Relaxed structures: Li2C2N2SeS

The S and Se atoms of Li2C2N2SeS were arranged in different patterns on the sites that they share. All patterns used one cell of 24 atoms with 6 of these sites, and the atoms and the lattice relaxed.

Li2C2N2SeS (P1), relaxed in HSE06 (our DFT code):
24
Lattice="-0.0002 4.9993 5.4789 -2.1614 -6.2461 5.4751 8.655 -0.002 0.0027" pbc="T T T"
Li 4.256 -0.042 0.056
C -0.026 -2.514 2.449
C 4.355 -2.485 2.383
C 2.19 1.265 2.384
C 6.464 1.233 2.452
N 4.377 -2.471 3.541
N 2.212 1.278 3.541
N -0.051 -2.528 3.605
N 6.44 1.219 3.608
Li -2.088 -6.203 5.471
Li -0.07 -2.539 5.532
Li 4.403 -2.456 5.474
Li 6.421 1.208 5.535
Li 2.238 1.293 5.474
Se 4.322 -5.002 6.121
Se 2.157 -1.253 6.121
Se -0.007 2.496 6.122
S 0.012 -4.992 6.203
S 6.503 -1.244 6.206
S 4.338 2.505 6.207
C 2.138 -1.264 7.928
C 6.519 -1.234 7.862
N 6.541 -1.221 9.02
N 2.114 -1.278 9.083

Li2C2N2SeS (P1), relaxed in PBEsol (VASP):
24
Lattice="0.0011 4.9532 5.4433 -2.1393 -6.1906 5.4408 8.5726 -0.0021 0.0049" pbc="T T T"
Li 4.211 -0.043 0.07
C -0.025 -2.492 2.42
C 4.314 -2.461 2.362
C 6.403 1.221 2.424
C 2.17 1.254 2.361
N 4.335 -2.45 3.537
N 2.191 1.265 3.536
N -0.047 -2.505 3.592
N 6.381 1.208 3.596
Li -2.062 -6.149 5.454
Li -0.072 -2.519 5.51
Li 4.366 -2.436 5.459
Li 6.357 1.195 5.514
Li 2.222 1.279 5.458
Se 4.28 -4.961 6.059
Se 2.136 -1.246 6.058
Se -0.008 2.47 6.057
S 0.015 -4.944 6.154
S 6.444 -1.231 6.158
S 4.3 2.484 6.157
C 6.459 -1.223 7.806
C 2.12 -1.254 7.864
N 2.098 -1.267 9.036
N 6.48 -1.212 8.981

Li2C2N2SeS (P1), relaxed in r2SCAN (our DFT code):
24
Lattice="-0.0007 4.9546 5.4855 -2.1376 -6.1887 5.4804 8.5735 -0.0051 0.0047" pbc="T T T"
Li 4.214 -0.045 0.054
C -0.029 -2.494 2.448
C 4.32 -2.461 2.385
C 2.174 1.255 2.385
C 6.399 1.217 2.452
N 4.342 -2.448 3.549
N 2.197 1.269 3.549
N -0.055 -2.509 3.609
N 6.373 1.202 3.614
Li -2.063 -6.145 5.474
Li -0.069 -2.518 5.534
Li 4.365 -2.434 5.479
Li 6.359 1.194 5.539
Li 2.22 1.282 5.479
Se 4.283 -4.959 6.131
Se 2.138 -1.243 6.131
Se -0.008 2.474 6.131
S 0.018 -4.945 6.214
S 6.446 -1.234 6.219
S 4.3 2.482 6.219
C 2.116 -1.256 7.933
C 6.464 -1.223 7.871
N 6.487 -1.209 9.034
N 2.09 -1.271 9.094

Li2C2N2SeS (P1), P1 order with 67% unlike pairs, relaxed in PBEsol (VASP):
24
Lattice="-0.0023 4.9386 5.4411 -2.1509 -6.1843 5.4445 8.5841 -0.0015 0.003" pbc="T T T"
Li 4.404 -0.026 0.053
C 4.376 -2.489 2.34
C 6.442 1.227 2.328
C -0.038 -2.428 2.386
C 2.193 1.269 2.396
N 4.388 -2.517 3.514
N 6.421 1.206 3.502
N -0.047 -2.402 3.559
N 2.213 1.286 3.568
Li 6.376 -6.13 5.416
Li 4.385 -2.529 5.435
Li 6.368 1.175 5.421
Li -0.048 -2.389 5.479
Li 2.251 1.322 5.489
Se 0.031 -4.935 6.035
Se 2.21 -1.22 6.042
Se -0.025 2.466 6.022
S 4.306 -4.934 6.124
S 6.418 -1.232 6.114
S 4.356 2.491 6.133
C 2.229 -1.254 7.848
C 6.402 -1.207 7.762
N 6.392 -1.19 8.936
N 2.242 -1.276 9.02

Li2C2N2SeS (P1), P1 order with 56% unlike pairs, relaxed in r2SCAN (our DFT code):
24
Lattice="-0.0014 4.9409 5.4829 -2.1489 -6.1857 5.4845 8.5827 -0.0021 0.005" pbc="T T T"
C 0.024 -2.423 2.433
C 4.318 -2.442 2.365
C 2.218 1.232 2.433
C 6.416 1.24 2.422
N 4.317 -2.401 3.528
N 0.023 -2.372 3.593
N 2.236 1.199 3.594
N 6.398 1.22 3.583
Li 4.311 4.84 5.434
Li 4.309 -2.375 5.457
Li 0.028 -2.33 5.519
Li 2.249 1.196 5.523
Li 6.383 1.198 5.511
Se 0.05 -4.891 6.116
Se 4.287 -4.915 6.105
Se 0.025 2.436 6.115
S 2.19 -1.217 6.179
S 6.438 -1.219 6.17
S 4.316 2.442 6.197
C 2.189 -1.272 7.829
C 6.44 -1.217 7.821
N 2.181 -1.316 8.992
N 6.447 -1.217 8.986
Li -2.119 -1.229 10.909
